Computed properties of YAgSeS (P3m1)

YAgSeS was derived from YAgS2 (P3m1) by making a 1 + 1 superlattice of S and Se (0001) planes (on the ordered crystal's own axes).

How was it computed?
The geometry is from r2SCAN (our DFT code, 500 eV cutoff) under symmetry constraints. Single-point runs followed with the hybrid HSE06 (VASP) and RPA@r2SCAN (VASP). Values from PBEsol (our DFT code) follow a separate relaxation.

Computing times, on virtual CPUs of a shared AMD EPYC server
Method | k-points | One run
r2SCAN (our DFT code) | 9×9×5 | 38 s on 1 CPU
PBEsol (our DFT code) | 9×9×5 | 22 s on 1 CPU
TASK (VASP) | 9×9×5 | not given
SCAN (GPAW) | 9×9×5 | not given
HSE06 (VASP) | 5×5×3 | not given
HISS (our DFT code) | 5×5×3 | 50 s on 1 CPU
RPA@r2SCAN (VASP) | n/a | not given
One run is the wall time to compute the 4-atom cell from scratch, at fixed geometry with those k-points, plus any analysis of its bands, orbitals and charges, which differs between methods. The RPA's time for a cell covers about twenty starts of its program, on the primitive cell and several k-meshes, which count as one run.

The formation energy's elemental references include the S8 molecule. The RPA's numerical error is about 5 meV per atom in a crystal with a clear gap and 15 in one without, or at times three times that, so it doesn't resolve smaller differences.

Where are the atoms?
Trigonal, P3m1 (No. 156), with a = 4.093 Å, c = 6.803 Å
Se 1a (0, 0, 0.629)
S 1c (2/3, 1/3, 0.181)
Y 1b (1/3, 2/3, 0.405)
Ag 1a (0, 0, 0.009)

Y has 3 S at 2.81 and 3 Se at 2.81 Å; Ag has 3 S at 2.64 and 1 Se at 2.58 Å.

What is known of its stability?
At 0 K, r2SCAN finds no imaginary vibration at the zone centre.

What does the calculation predict?
Property | Method and value
Band gap (eV) | r2SCAN gives 2.24, HSE06 gives 2.78, PBEsol gives 1.63
Formation energy (eV/atom) | r2SCAN gives −1.491, PBEsol gives −1.277, RPA@r2SCAN gives −1.495
Volume per atom (Å³) | r2SCAN gives 24.67, PBEsol gives 23.52
Mean static permittivity | r2SCAN gives 13.9, PBEsol gives 15.1
Bulk modulus (GPa) | PBEsol gives 67
Harmonic-mean hole mass (m_e) | r2SCAN gives 0.43, PBEsol gives 0.36
Mean electronic permittivity | r2SCAN gives 6.66, PBEsol gives 8.18
Shear modulus (GPa) | PBEsol gives 18

In r2SCAN the valence edge is mainly Se p and S p.